Relaxed structures: Mg4IrPtIn2

Films of Mg4IrPtIn2 with (11-20) faces were cut to different thicknesses. Each has the bulk's composition, and bare surfaces. The in-plane lattice was held at the bulk's, and all atoms relaxed.

The (11-20) surface of Mg4IrPtIn2 (P-6m2), 4.6 Å film, relaxed in r2SCAN:
16
Lattice="8.3593 0 0 0 8.0183 0 0 0 15.3062" pbc="T T F"
In 0 6.102 6.032
In 4.18 7.187 6
Mg 1.472 1.373 6.529
Mg 6.887 1.373 6.529
Mg 2.661 4.006 6.539
Mg 5.698 4.006 6.539
Pt 4.18 1.635 7.084
Ir 0 3.719 7.181
Ir 0 7.728 8.126
Pt 4.18 5.644 8.222
Mg 1.472 5.382 8.777
Mg 6.887 5.382 8.777
Mg 2.661 8.015 8.767
Mg 5.698 8.015 8.767
In 0 2.093 9.275
In 4.18 3.178 9.307

The (11-20) surface of Mg4IrPtIn2 (P-6m2), 4.6 Å film, relaxed in PBEsol:
16
Lattice="8.3399 0 0 0 7.9888 0 0 0 15.3062" pbc="T T F"
In 0 6.084 6.039
In 4.17 7.156 6.017
Mg 1.47 1.359 6.523
Mg 6.87 1.359 6.523
Mg 2.653 4 6.532
Mg 5.687 4 6.532
Pt 4.17 1.637 7.071
Ir 0 3.697 7.172
Ir 0 7.692 8.135
Pt 4.17 5.632 8.235
Mg 2.653 0.006 8.774
Mg 5.687 0.006 8.774
Mg 1.47 5.353 8.784
Mg 6.87 5.353 8.784
In 0 2.089 9.267
In 4.17 3.161 9.289

The (11-20) surface of Mg4IrPtIn2 (P-6m2), 6.9 Å film, relaxed in r2SCAN:
24
Lattice="8.3593 0 0 0 8.0183 0 0 0 17.6124" pbc="T T F"
Mg 2.65 4.04 6.273
Mg 5.71 4.04 6.273
In 4.18 6.83 6.295
Mg 1.487 1.349 6.406
Mg 6.873 1.349 6.406
In 0 6.506 6.404
Pt 4.18 1.482 6.687
Ir 0 3.853 6.657
Mg 2.72 0.025 8.806
Mg 5.639 0.025 8.806
In 0 2.421 8.806
In 4.18 3 8.806
Mg 1.425 5.194 8.806
Mg 6.934 5.194 8.806
Pt 4.18 5.647 8.806
Ir 0 7.797 8.806
Pt 4.18 1.482 10.925
Ir 0 3.853 10.955
Mg 1.487 1.349 11.207
Mg 6.873 1.349 11.207
In 0 6.506 11.208
Mg 2.65 4.04 11.34
Mg 5.71 4.04 11.34
In 4.18 6.83 11.318

The (11-20) surface of Mg4IrPtIn2 (P-6m2), 6.9 Å film, relaxed in PBEsol:
24
Lattice="8.3399 0 0 0 7.9888 0 0 0 17.6124" pbc="T T F"
Mg 2.645 4.028 6.275
Mg 5.695 4.028 6.275
In 4.17 6.816 6.306
Mg 1.484 1.34 6.398
Mg 6.856 1.34 6.398
In 0 6.474 6.408
Pt 4.17 1.494 6.682
Ir 0 3.827 6.664
Mg 2.709 0.04 8.806
Mg 5.631 0.04 8.806
In 0 2.394 8.806
In 4.17 2.996 8.806
Mg 1.429 5.166 8.806
Mg 6.911 5.166 8.806
Pt 4.17 5.638 8.806
Ir 0 7.747 8.806
Pt 4.17 1.494 10.93
Ir 0 3.827 10.949
Mg 1.484 1.34 11.214
Mg 6.856 1.34 11.214
In 0 6.474 11.204
Mg 2.645 4.028 11.338
Mg 5.695 4.028 11.338
In 4.17 6.816 11.306

The (11-20) surface of Mg4IrPtIn2 (P-6m2), 9.2 Å film, relaxed in r2SCAN:
32
Lattice="8.3593 0 0 0 8.0183 0 0 0 19.9187" pbc="T T F"
In 4.18 6.913 6.062
In 0 6.425 6.277
Mg 2.682 4.069 6.403
Mg 5.677 4.069 6.403
Mg 1.464 1.454 6.512
Mg 6.896 1.454 6.512
Pt 4.18 1.475 6.751
Ir 0 3.848 6.779
Pt 4.18 5.497 8.495
Ir 0 7.936 8.516
Mg 2.696 7.946 8.598
Mg 5.664 7.946 8.598
Mg 1.455 5.213 8.762
Mg 6.904 5.213 8.762
In 0 2.582 9.049
In 4.18 2.797 9.005
In 0 6.591 10.869
In 4.18 6.806 10.913
Mg 1.455 1.204 11.157
Mg 6.904 1.204 11.157
Mg 2.696 3.937 11.321
Mg 5.664 3.937 11.321
Pt 4.18 1.488 11.423
Ir 0 3.927 11.403
Ir 0 7.857 13.139
Pt 4.18 5.484 13.168
Mg 1.464 5.463 13.407
Mg 6.896 5.463 13.407
Mg 2.682 0.059 13.516
Mg 5.677 0.059 13.516
In 0 2.416 13.642
In 4.18 2.904 13.856

The (11-20) surface of Mg4IrPtIn2 (P-6m2), 9.2 Å film, relaxed in PBEsol:
32
Lattice="8.3399 0 0 0 7.9888 0 0 0 19.9187" pbc="T T F"
In 4.17 6.888 6.097
In 0 6.401 6.276
Mg 2.676 4.044 6.408
Mg 5.664 4.044 6.408
Mg 1.46 1.431 6.511
Mg 6.88 1.431 6.511
Pt 4.17 1.481 6.746
Ir 0 3.829 6.785
Pt 4.17 5.478 8.508
Ir 0 7.897 8.519
Mg 2.689 7.938 8.623
Mg 5.65 7.938 8.623
Mg 1.453 5.204 8.754
Mg 6.887 5.204 8.754
In 0 2.567 9.049
In 4.17 2.787 9.003
In 0 6.562 10.87
In 4.17 6.782 10.916
Mg 1.453 1.21 11.165
Mg 6.887 1.21 11.165
Mg 2.689 3.944 11.296
Mg 5.65 3.944 11.296
Pt 4.17 1.483 11.41
Ir 0 3.903 11.4
Ir 0 7.823 13.134
Pt 4.17 5.475 13.172
Mg 1.46 5.425 13.408
Mg 6.88 5.425 13.408
Mg 2.676 0.049 13.511
Mg 5.664 0.049 13.511
In 0 2.407 13.643
In 4.17 2.893 13.822

The (11-20) surface of Mg4IrPtIn2 (P-6m2), 11.5 Å film, relaxed in r2SCAN:
40
Lattice="8.3593 0 0 0 8.0183 0 0 0 22.2249" pbc="T T F"
In 4.18 6.831 6.181
In 0 6.495 6.345
Mg 2.666 4.065 6.414
Mg 5.693 4.065 6.414
Mg 1.473 1.392 6.5
Mg 6.886 1.392 6.5
Pt 4.18 1.425 6.69
Ir 0 3.877 6.71
Pt 4.18 5.477 8.658
Ir 0 7.916 8.655
Mg 2.734 7.98 8.746
Mg 5.625 7.98 8.746
Mg 1.413 5.302 8.801
Mg 6.947 5.302 8.801
In 0 2.562 8.925
In 4.18 2.802 8.872
Mg 1.472 1.265 11.112
Mg 6.887 1.265 11.112
Pt 4.18 1.351 11.112
Ir 0 4.042 11.112
Mg 2.681 4.013 11.112
Mg 5.679 4.013 11.112
In 0 6.717 11.112
In 4.18 6.676 11.112
In 0 2.562 13.3
In 4.18 2.802 13.353
Mg 1.413 5.302 13.424
Mg 6.947 5.302 13.424
Mg 2.734 7.98 13.479
Mg 5.625 7.98 13.479
Pt 4.18 5.477 13.566
Ir 0 7.916 13.57
Pt 4.18 1.425 15.534
Ir 0 3.877 15.515
Mg 1.473 1.392 15.725
Mg 6.886 1.392 15.725
Mg 2.666 4.065 15.811
Mg 5.693 4.065 15.811
In 0 6.495 15.88
In 4.18 6.831 16.043

The (11-20) surface of Mg4IrPtIn2 (P-6m2), 11.5 Å film, relaxed in PBEsol:
40
Lattice="8.3399 0 0 0 7.9888 0 0 0 22.2249" pbc="T T F"
In 4.17 6.815 6.198
Mg 2.661 4.051 6.424
Mg 5.679 4.051 6.424
In 0 6.474 6.356
Mg 1.47 1.383 6.51
Mg 6.87 1.383 6.51
Pt 4.17 1.435 6.692
Ir 0 3.863 6.726
Pt 4.17 5.462 8.657
Ir 0 7.881 8.67
Mg 1.414 5.28 8.807
Mg 6.926 5.28 8.807
Mg 2.726 7.956 8.754
Mg 5.614 7.956 8.754
In 0 2.546 8.931
In 4.17 2.795 8.878
Mg 1.469 1.254 11.112
Pt 4.17 1.345 11.112
Mg 6.871 1.254 11.112
Ir 0 4.02 11.112
Mg 2.673 3.994 11.112
Mg 5.667 3.994 11.112
In 4.17 6.643 11.112
In 0 6.686 11.112
In 0 2.546 13.293
In 4.17 2.795 13.347
Mg 1.414 5.28 13.418
Mg 6.926 5.28 13.418
Mg 2.726 7.956 13.471
Mg 5.614 7.956 13.471
Pt 4.17 5.462 13.567
Ir 0 7.881 13.555
Pt 4.17 1.435 15.533
Ir 0 3.863 15.499
Mg 1.47 1.383 15.715
Mg 6.87 1.383 15.715
Mg 2.661 4.051 15.801
Mg 5.679 4.051 15.801
In 0 6.474 15.869
In 4.17 6.815 16.027
